Relaxed structures: RbCuF3

The outermost plane of F on both faces of a (100) film of RbCuF3 was replaced by H or Cl. The film has 40 atoms in its cell. They relaxed, at the in-plane lattice that an earlier step gave it.

A (100) film of RbCuF3, about 12 Å thick, relaxed in PBEsol:
40
Lattice="5.8883 0 0 0 7.9429 0 0 0 24.5115" pbc="T T F"
F 1.426 0 6.607
F 4.462 3.971 6.607
Rb 2.944 1.986 7.688
Rb 2.944 5.957 7.688
Cu 0.093 0 7.829
F 0 1.986 7.804
Cu 5.795 3.971 7.829
F 0 5.957 7.804
F 4.546 0 9.004
F 1.343 3.971 9.004
F 1.621 0 9.475
F 4.267 3.971 9.475
Cu 2.949 0 10.781
Rb 0 1.986 10.758
F 2.944 1.986 10.767
Cu 2.939 3.971 10.781
Rb 0 5.957 10.758
F 2.944 5.957 10.767
F 4.297 0 12.082
F 1.591 3.971 12.082
F 1.353 0 12.43
F 4.536 3.971 12.43
Cu 0.005 0 13.73
F 0 1.986 13.744
Cu 5.883 3.971 13.73
F 0 5.957 13.744
Rb 2.944 1.986 13.753
Rb 2.944 5.957 13.753
F 4.565 0 15.036
F 1.323 3.971 15.036
F 1.602 0 15.507
F 4.287 3.971 15.507
Cu 3.038 0 16.682
F 2.944 1.986 16.708
Cu 2.851 3.971 16.682
F 2.944 5.957 16.708
Rb 0 1.986 16.824
Rb 0 5.957 16.824
F 4.37 0 17.905
F 1.518 3.971 17.905

A (100) film of RbCuF3, about 12 Å thick, relaxed in r2SCAN:
40
Lattice="5.8883 0 0 0 7.9429 0 0 0 24.5115" pbc="T T F"
F 1.403 0 6.588
F 4.485 3.971 6.588
Rb 2.944 1.986 7.671
Rb 2.944 5.957 7.671
Cu 0.085 0 7.825
F 0 1.986 7.804
Cu 5.803 3.971 7.825
F 0 5.957 7.804
F 4.547 0 9.013
F 1.341 3.971 9.013
F 1.625 0 9.457
F 4.263 3.971 9.457
Cu 2.949 0 10.771
Rb 0 1.986 10.761
F 2.944 1.986 10.758
Cu 2.939 3.971 10.771
Rb 0 5.957 10.761
F 2.944 5.957 10.758
F 4.287 0 12.084
F 1.601 3.971 12.084
F 1.343 0 12.427
F 4.545 3.971 12.427
Cu 0.005 0 13.741
Cu 5.883 3.971 13.741
F 0 1.986 13.754
Rb 2.944 1.986 13.75
F 0 5.957 13.754
Rb 2.944 5.957 13.75
F 4.569 0 15.054
F 1.319 3.971 15.054
F 1.603 0 15.499
F 4.286 3.971 15.499
Cu 3.029 0 16.687
F 2.944 1.986 16.707
Cu 2.859 3.971 16.687
F 2.944 5.957 16.707
Rb 0 1.986 16.84
Rb 0 5.957 16.84
F 4.347 0 17.923
F 1.541 3.971 17.923

A (100) film of RbCuF3, about 12 Å thick, with H for the outermost F, spin-polarized, relaxed in PBEsol:
40
Lattice="5.8883 0 0 0 7.9429 0 0 0 24.297" pbc="T T F"
H 1.078 0 6.474
H 4.81 3.971 6.474
F 0 1.986 7.47
F 0 5.957 7.47
Cu 0.091 0 7.583
Cu 5.797 3.971 7.583
Rb 2.944 1.986 7.801
Rb 2.944 5.957 7.801
F 4.572 0 8.85
F 1.316 3.971 8.85
F 1.632 0 9.282
F 4.257 3.971 9.282
Rb 0 1.986 10.641
Rb 0 5.957 10.641
Cu 2.92 0 10.701
F 2.944 1.986 10.651
Cu 2.968 3.971 10.701
F 2.944 5.957 10.651
F 4.296 0 12.014
F 1.592 3.971 12.014
F 1.352 0 12.282
F 4.536 3.971 12.282
Cu 5.864 0 13.596
F 0 1.986 13.646
Cu 0.024 3.971 13.596
F 0 5.957 13.646
Rb 2.944 1.986 13.656
Rb 2.944 5.957 13.656
F 4.576 0 15.015
F 1.312 3.971 15.015
F 1.628 0 15.447
F 4.26 3.971 15.447
Rb 0 1.986 16.496
Rb 0 5.957 16.496
Cu 3.036 0 16.714
Cu 2.853 3.971 16.714
F 2.944 1.986 16.827
F 2.944 5.957 16.827
H 4.023 0 17.823
H 1.866 3.971 17.823

A (100) film of RbCuF3, about 12 Å thick, with H for the outermost F, spin-polarized, relaxed in r2SCAN (doubtful):
40
Lattice="5.8883 0 0 0 7.9429 0 0 0 24.297" pbc="T T F"
H 1.034 0 6.451
H 4.854 3.971 6.451
Cu 0.08 0 7.594
F 0 1.986 7.558
Cu 5.809 3.971 7.594
F 0 5.957 7.558
Rb 2.944 1.986 7.733
Rb 2.944 5.957 7.733
F 4.557 0 8.887
F 1.331 3.971 8.887
F 1.649 0 9.3
F 4.24 3.971 9.3
Rb 0 1.986 10.625
F 2.944 1.986 10.642
Rb 0 5.957 10.625
F 2.944 5.957 10.642
Cu 2.945 0 10.677
Cu 2.943 3.971 10.677
F 4.29 0 12
F 1.599 3.971 12
F 1.345 0 12.297
F 4.543 3.971 12.297
Cu 0.001 0 13.62
Cu 5.888 3.971 13.62
F 0 1.986 13.655
Rb 2.944 1.986 13.672
F 0 5.957 13.655
Rb 2.944 5.957 13.672
F 4.593 0 14.997
F 1.296 3.971 14.997
F 1.613 0 15.41
F 4.275 3.971 15.41
Rb 0 1.986 16.564
Rb 0 5.957 16.564
Cu 3.024 0 16.703
F 2.944 1.986 16.739
Cu 2.865 3.971 16.703
F 2.944 5.957 16.739
H 3.978 0 17.846
H 1.91 3.971 17.846

A (100) film of RbCuF3, about 12 Å thick, with Cl for the outermost F, relaxed in PBEsol:
40
Lattice="5.8883 0 0 0 7.9429 0 0 0 24.297" pbc="T T F"
Cl 1.205 0 5.909
Cl 4.684 3.971 5.909
Cu 0.032 0 7.697
Rb 2.944 1.986 7.679
Cu 5.856 3.971 7.697
Rb 2.944 5.957 7.679
F 0 1.986 7.769
F 0 5.957 7.769
F 4.555 0 8.996
F 1.334 3.971 8.996
F 1.643 0 9.328
F 4.245 3.971 9.328
Cu 2.948 0 10.676
Rb 0 1.986 10.665
F 2.944 1.986 10.669
Cu 2.94 3.971 10.676
Rb 0 5.957 10.665
F 2.944 5.957 10.669
F 4.28 0 12.004
F 1.608 3.971 12.004
F 1.336 0 12.293
F 4.552 3.971 12.293
Cu 0.004 0 13.62
F 0 1.986 13.628
Rb 2.944 1.986 13.632
Cu 5.884 3.971 13.62
F 0 5.957 13.628
Rb 2.944 5.957 13.632
F 4.587 0 14.969
F 1.301 3.971 14.969
F 1.61 0 15.301
F 4.278 3.971 15.301
F 2.944 1.986 16.528
F 2.944 5.957 16.528
Cu 2.976 0 16.6
Rb 0 1.986 16.617
Cu 2.912 3.971 16.6
Rb 0 5.957 16.617
Cl 4.149 0 18.388
Cl 1.739 3.971 18.388

A (100) film of RbCuF3, about 12 Å thick, with Cl for the outermost F, relaxed in r2SCAN:
40
Lattice="5.8883 0 0 0 7.9429 0 0 0 24.297" pbc="T T F"
Cl 1.158 0 5.865
Cl 4.73 3.971 5.865
Rb 2.944 1.986 7.647
Rb 2.944 5.957 7.647
Cu 0.022 0 7.694
Cu 5.867 3.971 7.694
F 0 1.986 7.776
F 0 5.957 7.776
F 4.548 0 9.001
F 1.34 3.971 9.001
F 1.642 0 9.31
F 4.246 3.971 9.31
Cu 2.948 0 10.663
Rb 0 1.986 10.668
F 2.944 1.986 10.656
Cu 2.94 3.971 10.663
Rb 0 5.957 10.668
F 2.944 5.957 10.656
F 4.272 0 12.001
F 1.617 3.971 12.001
F 1.328 0 12.296
F 4.561 3.971 12.296
Cu 0.004 0 13.634
F 0 1.986 13.641
Rb 2.944 1.986 13.629
Cu 5.884 3.971 13.634
F 0 5.957 13.641
Rb 2.944 5.957 13.629
F 4.586 0 14.987
F 1.302 3.971 14.987
F 1.604 0 15.296
F 4.284 3.971 15.296
F 2.944 1.986 16.521
F 2.944 5.957 16.521
Cu 2.966 0 16.603
Cu 2.922 3.971 16.603
Rb 0 1.986 16.65
Rb 0 5.957 16.65
Cl 4.103 0 18.432
Cl 1.786 3.971 18.432
